Relaxed structures: ScZnInO4

One point defect at a time was put into ScZnInO4: Sc-on-In antisite; O interstitial; Cu interstitial. The perfect cell has 28 atoms. Its lattice was held, and the atoms relaxed.

A neutral Sc-on-In antisite in ScZnInO4 (R3m), 28-atom cell, relaxed in PBE (VASP):
{"group": "R3m", "cell": {"a": 6.875, "c": 26.86}, "sites": [["In", "9b", 0.0003, 0.5002, 0.9993], ["O", "3a", 0, 0, 0.1335], ["O", "3a", 0, 0, 0.2931], ["O", "3a", 0, 0, 0.7038], ["O", "3a", 0, 0, 0.8792], ["O", "9b", 0.0005, 0.5003, 0.133], ["O", "9b", 0.0091, 0.5046, 0.7035], ["O", "9b", 0.1667, 0.3334, 0.2133], ["O", "9b", 0.1702, 0.3405, 0.6261], ["Sc", "3a", 0, 0, 0.213], ["Sc", "3a", 0, 0, 0.9982], ["Sc", "9b", 0.0001, 0.5001, 0.2138], ["Zn", "3a", 0, 0, 0.7787], ["Zn", "9b", 0.0002, 0.5001, 0.7779]]}

A neutral O interstitial in ScZnInO4 (R3m), 28-atom cell, relaxed in PBE (VASP):
29
Lattice="6.8747 0 0 3.4374 -5.9537 0 0 -3.9691 -8.9532" pbc="T T T"
In 1.803 -6.966 -8.911
In 0.078 -3.993 -8.855
In 5.242 -6.962 -8.848
In 3.526 -3.989 -8.848
O 5.225 -8.959 -7.821
O 8.677 -8.918 -7.849
O 3.51 -5.98 -7.837
O 6.986 -5.99 -7.849
O 5.268 -6.951 -5.804
O 3.548 -3.972 -5.803
O 6.914 -4.015 -5.794
O 8.705 -6.95 -5.665
Sc 3.551 -5.957 -5.708
Sc 6.975 -5.979 -5.722
Sc 1.778 -3.011 -5.7
Sc 5.244 -2.981 -5.722
O 1.88 -3.825 -3.689
O 1.124 -2.514 -3.69
O 3.519 -5.975 -3.557
O 6.917 -6.034 -3.555
O 5.168 -3.003 -3.555
Zn 8.68 -6.965 -2.965
Zn 5.229 -6.777 -2.882
Zn 3.679 -4.093 -2.883
Zn 6.742 -4.114 -2.912
O 6.932 -4.005 -0.969
O 5.245 -1.01 -0.971
O 3.539 -3.989 -0.946
O 1.812 -0.997 -0.946

A neutral Cu interstitial in ScZnInO4 (R3m), 28-atom cell, spin-polarized, relaxed in PBE (VASP):
29
Lattice="6.8747 0 0 3.4374 -5.9537 0 0 -3.9691 -8.9532" pbc="T T T"
In 5.106 -6.966 -8.895
In 8.554 -6.969 -8.901
In 3.395 -4.002 -8.895
In 6.687 -4.077 -8.395
O 5.109 -8.958 -7.795
O 3.409 -5.97 -7.778
O 8.456 -8.882 -7.737
O 6.848 -6.097 -7.737
O 6.799 -4.013 -5.79
Sc 3.441 -5.952 -5.69
Sc 1.666 -3.007 -5.728
O 5.149 -6.985 -5.59
O 8.612 -6.935 -5.626
Sc 6.876 -6 -5.615
O 3.4 -3.956 -5.59
Sc 5.116 -2.953 -5.615
O 1.574 -3.06 -3.605
O 6.915 -5.974 -3.519
O 3.447 -5.948 -3.539
O 5.158 -2.932 -3.519
Zn 5.263 -7.105 -3.137
Zn 3.353 -3.797 -3.137
Zn 8.645 -6.916 -2.871
Zn 6.79 -4.018 -2.915
Cu 4.255 -5.481 -1.594
O 3.399 -3.813 -1.092
O 1.835 -1.103 -1.092
O 6.824 -3.998 -0.952
O 5.162 -0.989 -0.881
